Relaxed structures: PdGeS3

In a sheet of PdGeS3, one Pd atom in 4 was replaced by Fe, In or Au. All runs used one cell of 20 atoms, in which the atoms and the in-plane lattice relaxed.

A sheet of PdGeS3, relaxed in PBEsol (VASP) (doubtful: this method may have relaxed the cell to another structure than the given one):
20
Lattice="5.9754 3.4486 0 -5.9754 3.4486 0 0 0 21.2778" pbc="T T F"
S -0.728 3.449 5.333
S 5.247 3.449 5.333
Ge -0.294 1.724 6.695
Ge -0.294 5.173 6.695
S 1.954 1.724 6.793
S 1.954 5.173 6.793
Pd -2.964 3.449 7.841
Pd 3.011 3.449 7.841
S -1.538 1.724 8.588
S -1.538 5.173 8.588
S -4.526 3.449 12.69
S 1.449 3.449 12.69
Pd 0.024 1.724 13.437
Pd 0.024 5.173 13.437
S -1.034 3.449 14.485
S 4.941 3.449 14.485
Ge -3.281 3.449 14.583
Ge 2.694 3.449 14.583
S 2.259 1.724 15.945
S 2.259 5.173 15.945

Fe substituting for Pd in a sheet of PdGeS3, 1 in 4, spin-polarized, relaxed in PBEsol (VASP) (doubtful: the cells may differ in a second way, such as a distortion that only some of them made, so their differences needn't come from the stated change):
20
Lattice="5.8858 3.4436 0 -5.8858 3.4436 0 0 0 21.2778" pbc="T T F"
S -0.806 3.444 6.58
S 4.988 3.444 6.641
Ge -0.308 1.733 7.933
Ge -0.308 5.154 7.933
S 1.927 1.613 8.164
S 1.927 5.274 8.164
Pd 2.869 3.444 9.24
Fe -3.039 3.444 9.431
S -1.583 1.78 9.854
S -1.583 5.107 9.854
S -4.312 3.444 11.289
S 1.516 3.444 11.388
Pd 0.048 1.71 11.975
Pd 0.048 5.177 11.975
S -0.896 3.444 13.211
S 4.967 3.444 13.206
Ge -3.13 3.444 13.305
Ge 2.733 3.444 13.339
S 2.206 1.707 14.649
S 2.206 5.18 14.649

Fe substituting for Pd in a sheet of PdGeS3, 1 in 4, spin-polarized, relaxed in r2SCAN (GPAW) (doubtful):
20
Lattice="6.0083 3.4741 0 -6.0083 3.4741 0 0 0 21.2778" pbc="T T F"
S 5.124 3.474 6.444
S -1.088 3.474 6.506
Ge -0.422 1.748 7.771
Ge -0.422 5.2 7.771
S 1.792 1.727 7.985
S 1.792 5.222 7.985
Pd 2.911 3.474 9.032
Fe -3.259 3.474 9.366
S -1.565 1.694 9.71
S -1.565 5.255 9.71
S -4.317 3.474 11.493
S 1.618 3.474 11.531
Pd 0.134 1.741 12.184
Pd 0.134 5.207 12.184
S 5.096 3.474 13.311
Ge -3.092 3.474 13.449
S -0.85 3.474 13.352
Ge 2.865 3.474 13.446
S 2.391 1.728 14.775
S 2.391 5.221 14.775

In substituting for Pd in a sheet of PdGeS3, 1 in 4, relaxed in PBEsol (VASP) (doubtful: the cells may differ in a second way, such as a distortion that only some of them made, so their differences needn't come from the stated change):
20
Lattice="5.9924 3.4906 0 -5.9924 3.4906 0 0 0 21.2778" pbc="T T F"
S 5.319 3.491 6.441
S -0.989 3.491 6.576
Ge -0.251 1.748 7.793
Ge -0.251 5.233 7.793
S 1.985 1.808 7.902
S 1.985 5.173 7.902
Pd 3.084 3.491 9.043
In -3.113 3.491 9.492
S -1.341 1.601 9.786
S -1.341 5.38 9.786
S 1.542 3.491 11.483
S -4.551 3.491 11.569
Pd -0.055 1.853 12.112
Pd -0.055 5.129 12.112
S 4.92 3.491 13.177
S -1 3.491 13.431
Ge 2.717 3.491 13.419
Ge -3.214 3.491 13.497
S 2.127 1.746 14.732
S 2.127 5.235 14.732

In substituting for Pd in a sheet of PdGeS3, 1 in 4, relaxed in r2SCAN (GPAW) (doubtful: the cells may differ in a second way, such as a distortion that only some of them made, so their differences needn't come from the stated change):
20
Lattice="6.0933 3.5091 0 -6.0933 3.5091 0 0 0 21.2778" pbc="T T F"
S 5.283 3.509 6.384
S -1.02 3.509 6.483
Ge -0.331 1.756 7.713
Ge -0.331 5.262 7.713
S 1.894 1.798 7.876
S 1.894 5.22 7.876
Pd 3.063 3.509 8.965
In -3.228 3.509 9.417
S -1.433 1.648 9.681
S -1.433 5.37 9.681
S -4.523 3.509 11.618
S 1.616 3.509 11.58
Pd 0.035 1.845 12.228
Pd 0.035 5.174 12.228
S 5.045 3.509 13.243
Ge -3.193 3.509 13.545
S -0.976 3.509 13.472
Ge 2.84 3.509 13.483
S 2.285 1.751 14.795
S 2.285 5.267 14.795

Au substituting for Pd in a sheet of PdGeS3, 1 in 4, spin-polarized, relaxed in PBEsol (VASP) (doubtful: the cells may differ in a second way, such as a distortion that only some of them made, so their differences needn't come from the stated change):
20
Lattice="5.9736 3.4721 0 -5.9736 3.4721 0 0 0 21.2778" pbc="T T F"
S 5.286 3.472 6.45
S -0.961 3.472 6.512
Ge -0.3 1.749 7.8
Ge -0.3 5.195 7.8
S 1.934 1.838 7.886
S 1.934 5.106 7.886
Au -3.05 3.472 9.103
Pd 2.998 3.472 9.082
S -1.444 1.645 9.76
S -1.444 5.299 9.76
S 1.473 3.472 11.544
S -4.501 3.472 11.565
Pd -0.004 1.738 12.209
Pd -0.004 5.206 12.209
S -0.99 3.472 13.347
S 4.969 3.472 13.344
Ge -3.235 3.472 13.463
Ge 2.723 3.472 13.454
S 2.265 1.736 14.801
S 2.265 5.208 14.801

Au substituting for Pd in a sheet of PdGeS3, 1 in 4, spin-polarized, relaxed in r2SCAN (GPAW) (doubtful: the cells may differ in a second way, such as a distortion that only some of them made, so their differences needn't come from the stated change):
20
Lattice="6.0571 3.4889 0 -6.0571 3.4889 0 0 0 21.2778" pbc="T T F"
S 5.353 3.489 6.334
S -0.962 3.489 6.386
Ge -0.313 1.758 7.676
Ge -0.313 5.219 7.676
S 1.916 1.846 7.775
S 1.916 5.132 7.775
Pd 3.049 3.489 8.917
Au -3.084 3.489 8.96
S -1.453 1.649 9.622
S -1.453 5.329 9.622
S -4.541 3.489 11.696
S 1.517 3.489 11.687
Pd 0.019 1.746 12.372
Pd 0.019 5.232 12.372
S -1.042 3.489 13.452
S 5.009 3.489 13.452
Ge -3.282 3.489 13.585
Ge 2.768 3.489 13.581
S 2.313 1.744 14.92
S 2.313 5.234 14.92
